Relaxed structures: PbTe

In PbTe, one Pb atom in 16 was replaced by Ga, Ge or In. All runs used one cell of 32 atoms, in which the atoms and the lattice relaxed.

Ga substituting for Pb in PbTe (Fm-3m), 1 in 16, relaxed in PBE (GPAW):
{"group": "Im-3m", "cell": {"a": 13.046}, "sites": [["Ga", "2a", 0, 0, 0], ["Pb", "6b", 0, 0, 0.5], ["Pb", "24h", 0, 0.2491, 0.2491], ["Te", "8c", 0.25, 0.25, 0.25], ["Te", "12d", 0, 0.25, 0.5], ["Te", "12e", 0, 0, 0.2421]]}

Ge substituting for Pb in PbTe (Fm-3m), 1 in 16, relaxed in PBE (GPAW):
{"group": "R3m", "cell": {"a": 18.455, "c": 11.385}, "sites": [["Ge", "3a", 0, 0, 0.0275], ["Pb", "9b", 0.083, 0.1661, 0.6706], ["Pb", "9b", 0.1678, 0.0839, 0.3385], ["Pb", "9b", 0.169, 0.338, 0.3458], ["Pb", "18c", 0.0849, 0.4182, 0.67], ["Te", "3a", 0, 0, 0.4969], ["Te", "9b", 0.0779, 0.1559, 0.1558], ["Te", "9b", 0.1644, 0.0822, 0.8318], ["Te", "9b", 0.1667, 0.3334, 0.83], ["Te", "18c", 0.0829, 0.4157, 0.1639]]}

In substituting for Pb in PbTe (Fm-3m), 1 in 16, spin-polarized, relaxed in PBE (GPAW):
{"group": "Im-3m", "cell": {"a": 13.08}, "sites": [["In", "2a", 0, 0, 0], ["Pb", "6b", 0, 0, 0.5], ["Pb", "24h", 0, 0.2498, 0.2498], ["Te", "8c", 0.25, 0.25, 0.25], ["Te", "12d", 0, 0.25, 0.5], ["Te", "12e", 0, 0, 0.2464]]}
